Relaxed structures: C3Si

Shear strain was applied to C3Si between [0001] and [1-100]. The strain is the decrease of the right angle between them, in hundredths of a radian. Only the atoms relaxed in the strained cells.

C3Si (P3m1), relaxed in PBEsol (VASP):
{"group": "P3m1", "cell": {"a": 2.808, "c": 4.718}, "sites": [["C", "1a", 0, 0, 0.0364], ["C", "1c", "2/3", "1/3", 0.5983], ["C", "1c", "2/3", "1/3", 0.9255], ["Si", "1a", 0, 0, 0.4398]]}

C3Si (P3m1), +1.2% shear strain between [0001] and [1-100], relaxed in PBEsol (VASP):
{"group": "Cm", "cell": {"a": 4.864, "b": 2.808, "c": 4.718, "beta": 90.69}, "sites": [["C", "2a", 0.0004, 0, 0.0364], ["C", "2a", 0.3335, 0, 0.5983], ["C", "2a", 0.3337, 0, 0.9255], ["Si", "2a", 0.499, 0.5, 0.4398]]}

C3Si (P3m1), +2.4% shear strain between [0001] and [1-100], relaxed in PBEsol (VASP):
{"group": "Cm", "cell": {"a": 4.864, "b": 2.808, "c": 4.719, "beta": 91.38}, "sites": [["C", "2a", 0.0008, 0, 0.0365], ["C", "2a", 0.3337, 0, 0.5983], ["C", "2a", 0.3341, 0, 0.9255], ["Si", "2a", 0.498, 0.5, 0.4398]]}

C3Si (P3m1), +3.6% shear strain between [0001] and [1-100], relaxed in PBEsol (VASP):
{"group": "Cm", "cell": {"a": 4.864, "b": 2.808, "c": 4.719, "beta": 92.06}, "sites": [["C", "2a", 0.0012, 0, 0.0365], ["C", "2a", 0.3339, 0, 0.5984], ["C", "2a", 0.3345, 0, 0.9254], ["Si", "2a", 0.4971, 0.5, 0.4397]]}
